Crystal record: CaRuN (P42/mmc)

CaRuN was derived from CaRhN (P42/mmc) by replacing Rh by Ru.

The geometry is from r2SCAN (our DFT code, 500 eV cutoff) under symmetry constraints. Values from the hybrid HSE06 (our DFT code), PBEsol (our DFT code) and the machine-learned potential PET-OMAD-S follow a separate relaxation.

Computing times, on virtual CPUs of a shared AMD EPYC server
Method | k-points | One run
r2SCAN (our DFT code) | 9×9×5 | 30 s on 1 CPU
r2SCAN (VASP) | 9×9×5 | not given
PBEsol (our DFT code) | 9×9×5 | 12 s on 1 CPU
SCAN+rVV10 (VASP) | 9×9×5 | not given
r2SCAN+SOC (our DFT code) | 9×9×5 | 40 s on 1 CPU
HSE06 (our DFT code) | 7×7×4 | 42 s on 2 CPUs
HISS (our DFT code) | 7×7×4 | 48 s on 2 CPUs
PET-OMAD-S | n/a | under 1 s on 1 CPU
PBEsol+DMFT (w2dynamics) | 12×12×8 | not given
One run is the wall time to compute the 6-atom cell from scratch, at fixed geometry with those k-points, plus any analysis of its bands, orbitals and charges, which differs between methods. DMFT's k-points and times are for primitive cells, which can have fewer atoms, and one run covers its bands and all the iterations of its loop.

A machine-learned potential finds that this structure, once disturbed, distorts and gains at least 13 meV per atom. HSE06 tends to make a metal's bands too wide and its moments too large, so a GGA is often nearer to measurement. The density of states is a broadened average over interpolated bands, and can be 20% or more from the value at the Fermi level itself.

data_CaRuN
_symmetry_space_group_name_H-M 'P42/mmc'
_symmetry_Int_Tables_number 131
_cell_length_a 3.754
_cell_length_b 3.754
_cell_length_c 6.711
_cell_angle_alpha 90
_cell_angle_beta 90
_cell_angle_gamma 90
loop_
_atom_site_label
_atom_site_fract_x
_atom_site_fract_y
_atom_site_fract_z
N1 0 0.5 0
Ca1 0 0 0.25
Ru1 0.5 0.5 0

At 0 K, PBEsol finds no imaginary vibration at the zone centre, though PET-OMAD-S finds it unstable, with imaginary vibration in a supercell of 48 atoms (down to 93i cm⁻¹).

Property | r2SCAN | HSE06 | PBEsol | PET-OMAD-S
Formation energy (eV/atom) | −0.534 | −0.418 | −0.483 | −0.489
Volume per atom (Å³) | 15.76 | 15.55 | 15.38 | 15.34
Bulk modulus (GPa) | n/a | 132 | 129 | 122
Density of states at E_F (states/eV per atom) | 0.53 | 0.42 | 0.55 | n/a
Shear modulus (GPa) | n/a | 70 | 70 | 64
Debye temperature from elasticity (K) | n/a | 474 | 471 | 451
Highest phonon at Γ (cm⁻¹) | n/a | 710 | 754 | 723

It has no band gap in r2SCAN, and the states at the Fermi level are mainly Ru d. It has none in HSE06 or HISS either. Dynamical mean-field theory (PBEsol+DMFT in w2dynamics; U = 4.8 eV and J = 0.62 eV on Ru d; a static U of 6 eV on N p) describes the paramagnet at 600 K. Such results depend on U and J, and some true Mott insulators stay metals. The paramagnet is a Fermi liquid. It has a mass enhancement of 1.3 and no large unscreened d moment.